Crystal record: Ca2Cr2O5 (P4/mmm)

This crystal was built from Sr2Ti2O5 (P4/mmm) by replacing Sr by Ca, then replacing Ti by Cr.

How was it computed?
We optimised the atoms and lattice with plane-wave r2SCAN in our DFT code, keeping the symmetry. For comparison we relaxed it with PBEsol (our DFT code) and the machine-learned potential MACE-MPA-0.

Computing times, on virtual CPUs of a shared AMD EPYC server
Method | k-points | One run
r2SCAN (our DFT code) | 9×9×5 | 53 s on 1 CPU
r2SCAN (VASP) | 9×9×5 | not given
PBEsol (our DFT code) | 9×9×5 | 40 s on 1 CPU
OFR2 (VASP) | 9×9×5 | not given
r2SCAN (our DFT code, second run) | 9×9×5 | 30 s on 1 CPU
HSE06 (our DFT code) | 9×9×5 | 46 s on 8 CPUs
MACE-MPA-0 | n/a | under 1 s on 1 CPU
PBEsol+DMFT (w2dynamics) | 12×12×6 | not given
One run is the wall time to compute the 9-atom cell from scratch, at fixed geometry with those k-points, plus any analysis of its bands, orbitals and charges, which differs between methods. DMFT's k-points and times are for primitive cells, which can have fewer atoms, and one run covers its bands and all the iterations of its loop.

A machine-learned potential finds that this structure, once disturbed, distorts and gains at least 33 meV per atom. r2SCAN often misses the gap of magnetic compounds like this one. Bulk Ca2Cr2O5 was computed with parallel spins. At its relaxed geometry under PBEsol, the lower of two antiparallel starts ends about 105 meV per magnetic atom lower, so the moment, gap and stability given are not the ground state's.

Where are the atoms?
{"space_group": "P4/mmm (No. 123)", "abc_angstrom": [3.82, 3.82, 7.271], "angles": [90, 90, 90], "sites": [["O", "1c", 0.5, 0.5, 0], ["O", "4i", 0, 0.5, 0.2899], ["Cr", "2h", 0.5, 0.5, 0.2551], ["Ca", "1a", 0, 0, 0], ["Ca", "1b", 0, 0, 0.5]]}

What does the calculation predict?
Formation energy (eV/atom): r2SCAN gives −2.606, PBEsol gives −2.331
Spin moment per atom (μB): r2SCAN gives 0.67, PBEsol gives 0.65
Volume per atom (Å³): r2SCAN gives 11.79, PBEsol gives 11.41, MACE-MPA-0 gives 12.42
Bulk modulus (GPa): PBEsol gives 136, MACE-MPA-0 gives 130

It has no band gap in r2SCAN, and the states at the Fermi level are mainly Cr d and O p. Dynamical mean-field theory (PBEsol+DMFT in w2dynamics; U = 5.7 eV and J = 0.7 eV on Cr d; a static U of 8 eV on O p) describes the paramagnet at 600 K. Such results depend on U and J, and a gap is typically 0.6 eV off. The paramagnet is an insulator, whose states are 75% Cr d just below the gap and 78% just above. It has a gap of about 0.6 eV and unscreened d moments of up to 2.8 μB.

What is known of its stability?
At 0 K, PBEsol finds it unstable in this magnetic order.